Orthorhombic BeMg2O3 from first principles

This crystal was built from BeZn2O3 (Imm2; itself made from ZnO by substitution) by replacing Zn by Mg.

How was it computed?
We optimised the atoms and lattice with plane-wave PBE in VASP, keeping the symmetry. For comparison we relaxed it with the machine-learned potential MACE-MPA-0.

Computing times, on virtual CPUs of a shared server
Method | k-points | One run
PBE (VASP) | 11×11×11 | 2.1 min on 1 CPU
MACE-MPA-0 | n/a | under 1 s on 1 CPU
One run is the wall time to compute the 6-atom cell from scratch, at fixed geometry with those k-points, plus any analysis of its bands, orbitals and charges, which differs between methods.

What does the calculation predict?
Property | PBE | MACE-MPA-0
Band gap (eV) | 4.01 | n/a
Formation energy (eV/atom) | −2.585 | n/a
Volume per atom (Å³) | 10.30 | 10.37
Bulk modulus (GPa) | n/a | 136
Harmonic-mean electron mass (m_e) | 0.374 | n/a

In PBE the gap is direct; the valence edge is mainly O p; the conduction edge is mainly O s and Mg s.

What is known of its stability?
At 0 K, MACE-MPA-0 finds no imaginary vibration in a supercell of 48 atoms.

Where are the atoms?
Orthorhombic, Imm2 (No. 44), with a = 3.071 Å, b = 9.236 Å, c = 4.358 Å
Be 2a (0, 0, 0.013)
O 4d (0, 0.150, 0.220), 2b (0, 1/2, 0.298)
Mg 4d (0, 0.338, 0.000)

Mg has 4 O at 1.96 to 1.98 Å; Be has 4 O at 1.66 to 1.80 Å.